Crystal record: Co5Se8 (F-43m)

The starting structure is a calculated one from the Alexandria database (agm005538667).

How was it computed?
Our DFT code relaxed the cell in r2SCAN, with our DFT code's soft PAW datasets, plane waves to 500 eV, Gaussian smearing of 0.1 eV. That geometry also served for the hybrid HSE06 (our DFT code). A copy was also relaxed with PBEsol (our DFT code) and the machine-learned potential SevenNet-l3i5.

Computing times, on virtual CPUs of a shared AMD EPYC server
Method | k-points | One run
r2SCAN (our DFT code) | 6×6×6 | 1.8 min on 1 CPU
r2SCAN (VASP) | 6×6×6 | not given
PBEsol (our DFT code) | 6×6×6 | 58 s on 1 CPU
r2SCAN-L (VASP) | 6×6×6 | not given
r2SCAN+rVV10 (our DFT code) | 6×6×6 | 63 s on 1 CPU
HSE06 (our DFT code) | 6×6×6 | 98 s on 12 CPUs
SevenNet-l3i5 | n/a | under 1 s on 1 CPU
PBEsol+DMFT (w2dynamics) | 6×6×6 | not given
One run is the wall time to compute the 13-atom cell from scratch, at fixed geometry with those k-points, plus any analysis of its bands, orbitals and charges, which differs between methods. DMFT's k-points and times are for primitive cells, which can have fewer atoms, and one run covers its bands and all the iterations of its loop.

The properties listed below are for a state with no moment on Co. HSE06 tends to make a metal's bands too wide and its moments too large, so a GGA is often nearer to measurement. The density of states is a broadened average over interpolated bands, and can be 20% or more from the value at the Fermi level itself.

What does the calculation predict?
Formation energy (eV/atom): r2SCAN gives −0.301, PBEsol gives −0.339, SevenNet-l3i5 gives −0.296
Volume per atom (Å³): r2SCAN gives 18.15, PBEsol gives 17.34, SevenNet-l3i5 gives 18.54
Bulk modulus (GPa): PBEsol gives 73, SevenNet-l3i5 gives 51
Density of states within 0.4 eV of E_F (states/eV per atom): r2SCAN gives 0.56, HSE06 gives 0.35, PBEsol gives 0.67
Shear modulus (GPa): PBEsol gives 33, SevenNet-l3i5 gives 16
Debye temperature from elasticity (K): PBEsol gives 284, SevenNet-l3i5 gives 199
Highest phonon at Γ (cm⁻¹): PBEsol gives 297, SevenNet-l3i5 gives 252

It has no band gap in r2SCAN, and the states at the Fermi level are mainly Co d and Se p. It has none in HSE06 either. Dynamical mean-field theory (PBEsol+DMFT in w2dynamics; U = 7.3 eV and J = 0.88 eV on Co d; a static U of 3 eV on Se p) describes the paramagnet at 600 K. Such results depend on U and J, and some true Mott insulators stay metals. The paramagnet is a Fermi liquid. It has a mass enhancement of 1.5 and no large unscreened d moment.

What is known of its stability?
At 0 K, PBEsol finds no imaginary vibration at the zone centre.

Where are the atoms?
{"space_group": "F-43m (No. 216)", "abc_angstrom": [9.81, 9.81, 9.81], "angles": [90, 90, 90], "sites": [["Co", "4a", 0, 0, 0], ["Co", "16e", 0.1216, 0.1216, 0.3784], ["Se", "16e", 0.1322, 0.1322, 0.1322], ["Se", "16e", 0.115, 0.115, 0.615]]}